Relaxed structures: Sc2Rh4Pt2B

In Sc2Rh4Pt2B, one B atom in 4 was replaced by C, Al or Cl. All runs used one cell of 36 atoms, in which the atoms and the lattice relaxed.

Sc2Rh4Pt2B (I4/mmm), relaxed in r2SCAN+rVV10:
{"group": "I4/mmm", "cell": {"a": 5.677, "c": 7.934}, "sites": [["B", "2a", 0, 0, 0], ["Pt", "4e", 0, 0, 0.2606], ["Rh", "8h", 0.2433, 0.2433, 0.5], ["Sc", "4d", 0, 0.5, 0.25]]}

Sc2Rh4Pt2B (I4/mmm), relaxed in HSE06:
{"group": "I4/mmm", "cell": {"a": 5.685, "c": 7.915}, "sites": [["B", "2a", 0, 0, 0], ["Pt", "4e", 0, 0, 0.2605], ["Rh", "8h", 0.2443, 0.2443, 0.5], ["Sc", "4d", 0, 0.5, 0.25]]}

C substituting for B in Sc2Rh4Pt2B (I4/mmm), 1 in 4, relaxed in r2SCAN:
{"group": "I4/mmm", "cell": {"a": 8.048, "c": 15.916}, "sites": [["B", "2b", 0, 0, 0.5], ["B", "4d", 0, 0.5, 0.25], ["C", "2a", 0, 0, 0], ["Pt", "4e", 0, 0, 0.1292], ["Pt", "4e", 0, 0, 0.3698], ["Pt", "8g", 0, 0.5, 0.1194], ["Rh", "8i", 0, 0.252, 0], ["Rh", "8j", 0, 0.257, 0.5], ["Rh", "16n", 0, 0.2434, 0.2496], ["Sc", "16m", 0.2484, 0.2484, 0.3742]]}

C substituting for B in Sc2Rh4Pt2B (I4/mmm), 1 in 4, relaxed in PBEsol:
{"group": "I4/mmm", "cell": {"a": 7.999, "c": 15.83}, "sites": [["B", "2b", 0, 0, 0.5], ["B", "4d", 0, 0.5, 0.25], ["C", "2a", 0, 0, 0], ["Pt", "4e", 0, 0, 0.1292], ["Pt", "4e", 0, 0, 0.3696], ["Pt", "8g", 0, 0.5, 0.1192], ["Rh", "8i", 0, 0.2523, 0], ["Rh", "8j", 0, 0.2574, 0.5], ["Rh", "16n", 0, 0.243, 0.2495], ["Sc", "16m", 0.2484, 0.2484, 0.3742]]}

C substituting for B in Sc2Rh4Pt2B (I4/mmm), 1 in 4, relaxed in r2SCAN+rVV10:
{"group": "I4/mmm", "cell": {"a": 8.022, "c": 15.863}, "sites": [["B", "2b", 0, 0, 0.5], ["B", "4d", 0, 0.5, 0.25], ["C", "2a", 0, 0, 0], ["Pt", "4e", 0, 0, 0.1292], ["Pt", "4e", 0, 0, 0.3697], ["Pt", "8g", 0, 0.5, 0.1193], ["Rh", "8i", 0, 0.2523, 0], ["Rh", "8j", 0, 0.2572, 0.5], ["Rh", "16n", 0, 0.2432, 0.2496], ["Sc", "16m", 0.2484, 0.2484, 0.3742]]}

C substituting for B in Sc2Rh4Pt2B (I4/mmm), 1 in 4, relaxed in HSE06:
{"group": "I4/mmm", "cell": {"a": 8.033, "c": 15.823}, "sites": [["B", "2b", 0, 0, 0.5], ["B", "4d", 0, 0.5, 0.25], ["C", "2a", 0, 0, 0], ["Pt", "4e", 0, 0, 0.1291], ["Pt", "4e", 0, 0, 0.3698], ["Pt", "8g", 0, 0.5, 0.1194], ["Rh", "8i", 0, 0.2508, 0], ["Rh", "8j", 0, 0.2564, 0.5], ["Rh", "16n", 0, 0.2441, 0.2496], ["Sc", "16m", 0.2484, 0.2484, 0.3742]]}

Al substituting for B in Sc2Rh4Pt2B (I4/mmm), 1 in 4, relaxed in r2SCAN:
{"group": "I4/mmm", "cell": {"a": 8.121, "c": 16.118}, "sites": [["Al", "2a", 0, 0, 0], ["B", "2b", 0, 0, 0.5], ["B", "4d", 0, 0.5, 0.25], ["Pt", "4e", 0, 0, 0.1426], ["Pt", "4e", 0, 0, 0.3705], ["Pt", "8g", 0, 0.5, 0.1222], ["Rh", "8i", 0, 0.2793, 0], ["Rh", "8j", 0, 0.2536, 0.5], ["Rh", "16n", 0, 0.2452, 0.2527], ["Sc", "16m", 0.2488, 0.2488, 0.1247]]}

Al substituting for B in Sc2Rh4Pt2B (I4/mmm), 1 in 4, relaxed in PBEsol:
{"group": "I4/mmm", "cell": {"a": 8.075, "c": 16.034}, "sites": [["Al", "2a", 0, 0, 0], ["B", "2b", 0, 0, 0.5], ["B", "4d", 0, 0.5, 0.25], ["Pt", "4e", 0, 0, 0.1429], ["Pt", "4e", 0, 0, 0.3704], ["Pt", "8g", 0, 0.5, 0.122], ["Rh", "8i", 0, 0.2799, 0], ["Rh", "8j", 0, 0.254, 0.5], ["Rh", "16n", 0, 0.2449, 0.2528], ["Sc", "16m", 0.2487, 0.2487, 0.1247]]}

Al substituting for B in Sc2Rh4Pt2B (I4/mmm), 1 in 4, relaxed in r2SCAN+rVV10:
{"group": "I4/mmm", "cell": {"a": 8.093, "c": 16.068}, "sites": [["Al", "2a", 0, 0, 0], ["B", "2b", 0, 0, 0.5], ["B", "4d", 0, 0.5, 0.25], ["Pt", "4e", 0, 0, 0.1424], ["Pt", "4e", 0, 0, 0.3705], ["Pt", "8g", 0, 0.5, 0.1221], ["Rh", "8i", 0, 0.279, 0], ["Rh", "8j", 0, 0.2539, 0.5], ["Rh", "16n", 0, 0.245, 0.2527], ["Sc", "16m", 0.2488, 0.2488, 0.1247]]}

Al substituting for B in Sc2Rh4Pt2B (I4/mmm), 1 in 4, relaxed in HSE06:
{"group": "I4/mmm", "cell": {"a": 8.105, "c": 16.031}, "sites": [["Al", "2a", 0, 0, 0], ["B", "2b", 0, 0, 0.5], ["B", "4d", 0, 0.5, 0.25], ["Pt", "4e", 0, 0, 0.1425], ["Pt", "4e", 0, 0, 0.3704], ["Pt", "8g", 0, 0.5, 0.1223], ["Rh", "8i", 0, 0.2781, 0], ["Rh", "8j", 0, 0.2528, 0.5], ["Rh", "16n", 0, 0.2459, 0.2526], ["Sc", "16m", 0.249, 0.249, 0.1246]]}

Cl substituting for B in Sc2Rh4Pt2B (I4/mmm), 1 in 4, relaxed in r2SCAN:
{"group": "I4/mmm", "cell": {"a": 8.095, "c": 16.171}, "sites": [["B", "2b", 0, 0, 0.5], ["B", "4d", 0, 0.5, 0.25], ["Cl", "2a", 0, 0, 0], ["Pt", "4e", 0, 0, 0.139], ["Pt", "4e", 0, 0, 0.371], ["Pt", "8g", 0, 0.5, 0.1213], ["Rh", "8i", 0, 0.2674, 0], ["Rh", "8j", 0, 0.2559, 0.5], ["Rh", "16n", 0, 0.2446, 0.252], ["Sc", "16m", 0.2456, 0.2456, 0.3722]]}

Cl substituting for B in Sc2Rh4Pt2B (I4/mmm), 1 in 4, relaxed in PBEsol:
{"group": "I4/mmm", "cell": {"a": 8.045, "c": 16.068}, "sites": [["B", "2b", 0, 0, 0.5], ["B", "4d", 0, 0.5, 0.25], ["Cl", "2a", 0, 0, 0], ["Pt", "4e", 0, 0, 0.1386], ["Pt", "4e", 0, 0, 0.3707], ["Pt", "8g", 0, 0.5, 0.121], ["Rh", "8i", 0, 0.267, 0], ["Rh", "8j", 0, 0.2563, 0.5], ["Rh", "16n", 0, 0.2442, 0.2519], ["Sc", "16m", 0.2459, 0.2459, 0.3724]]}

Cl substituting for B in Sc2Rh4Pt2B (I4/mmm), 1 in 4, relaxed in r2SCAN+rVV10:
{"group": "I4/mmm", "cell": {"a": 8.069, "c": 16.109}, "sites": [["B", "2b", 0, 0, 0.5], ["B", "4d", 0, 0.5, 0.25], ["Cl", "2a", 0, 0, 0], ["Pt", "4e", 0, 0, 0.1389], ["Pt", "4e", 0, 0, 0.3708], ["Pt", "8g", 0, 0.5, 0.1212], ["Rh", "8i", 0, 0.2673, 0], ["Rh", "8j", 0, 0.256, 0.5], ["Rh", "16n", 0, 0.2445, 0.2519], ["Sc", "16m", 0.2458, 0.2458, 0.3723]]}

Cl substituting for B in Sc2Rh4Pt2B (I4/mmm), 1 in 4, relaxed in HSE06:
{"group": "I4/mmm", "cell": {"a": 8.077, "c": 16.078}, "sites": [["B", "2b", 0, 0, 0.5], ["B", "4d", 0, 0.5, 0.25], ["Cl", "2a", 0, 0, 0], ["Pt", "4e", 0, 0, 0.1382], ["Pt", "4e", 0, 0, 0.3708], ["Pt", "8g", 0, 0.5, 0.1213], ["Rh", "8i", 0, 0.2646, 0], ["Rh", "8j", 0, 0.2551, 0.5], ["Rh", "16n", 0, 0.2453, 0.2518], ["Sc", "16m", 0.2454, 0.2454, 0.3721]]}
